Relaxed structures: Li2NbBiO6

In Li2NbBiO6, one Bi atom in 4 was replaced by Ti, Zr or Sn. All runs used one cell of 40 atoms, in which the atoms and the lattice relaxed.

Ti substituting for Bi in Li2NbBiO6 (R3), 1 in 4, spin-polarized, relaxed in LDA (VASP):
{"group": "R3", "cell": {"a": 10.476, "c": 13.91}, "sites": [["Bi", "9b", 0.1665, 0.8285, 0.1916], ["Li", "3a", 0, 0, 0.3588], ["Li", "3a", 0, 0, 0.6442], ["Li", "9b", 0.0031, 0.505, 0.3563], ["Li", "9b", 0.0099, 0.505, 0.6393], ["Nb", "3a", 0, 0, 0.1411], ["Nb", "9b", 0.1731, 0.3502, 0.478], ["O", "9b", 0.0003, 0.8136, 0.4234], ["O", "9b", 0.0017, 0.1442, 0.2479], ["O", "9b", 0.0176, 0.3445, 0.0877], ["O", "9b", 0.0202, 0.846, 0.0866], ["O", "9b", 0.0251, 0.1926, 0.584], ["O", "9b", 0.027, 0.688, 0.5825], ["O", "9b", 0.1526, 0.1416, 0.7503], ["O", "9b", 0.1695, 0.0222, 0.9079], ["Ti", "3a", 0, 0, 0.8493]]}

Zr substituting for Bi in Li2NbBiO6 (R3), 1 in 4, spin-polarized, relaxed in LDA (VASP):
{"group": "R3", "cell": {"a": 10.569, "c": 13.908}, "sites": [["Bi", "9b", 0.1655, 0.829, 0.1916], ["Li", "3a", 0, 0, 0.3593], ["Li", "3a", 0, 0, 0.6418], ["Li", "9b", 0.0014, 0.4985, 0.6402], ["Li", "9b", 0.1641, 0.8303, 0.6874], ["Nb", "3a", 0, 0, 0.1438], ["Nb", "9b", 0.1684, 0.3426, 0.4771], ["O", "9b", 0.0036, 0.1452, 0.249], ["O", "9b", 0.0211, 0.849, 0.0868], ["O", "9b", 0.0217, 0.347, 0.0867], ["O", "9b", 0.0219, 0.1854, 0.5821], ["O", "9b", 0.0257, 0.6879, 0.5814], ["O", "9b", 0.1489, 0.6695, 0.0892], ["O", "9b", 0.1589, 0.1417, 0.7504], ["O", "9b", 0.1734, 0.4789, 0.5779], ["Zr", "3a", 0, 0, 0.8553]]}

Sn substituting for Bi in Li2NbBiO6 (R3), 1 in 4, spin-polarized, relaxed in LDA (VASP):
{"group": "R3", "cell": {"a": 10.533, "c": 13.96}, "sites": [["Bi", "9b", 0.1667, 0.8312, 0.1919], ["Li", "3a", 0, 0, 0.3566], ["Li", "3a", 0, 0, 0.6424], ["Li", "9b", 0.0074, 0.5015, 0.6397], ["Li", "9b", 0.1667, 0.8318, 0.6877], ["Nb", "3a", 0, 0, 0.1421], ["Nb", "9b", 0.1696, 0.3411, 0.4766], ["O", "9b", 0.001, 0.1435, 0.2482], ["O", "9b", 0.0212, 0.3477, 0.0868], ["O", "9b", 0.0219, 0.8483, 0.0868], ["O", "9b", 0.0246, 0.1908, 0.5825], ["O", "9b", 0.0252, 0.6887, 0.5818], ["O", "9b", 0.1494, 0.67, 0.0892], ["O", "9b", 0.158, 0.1455, 0.7514], ["O", "9b", 0.1734, 0.4817, 0.5795], ["Sn", "3a", 0, 0, 0.8522]]}
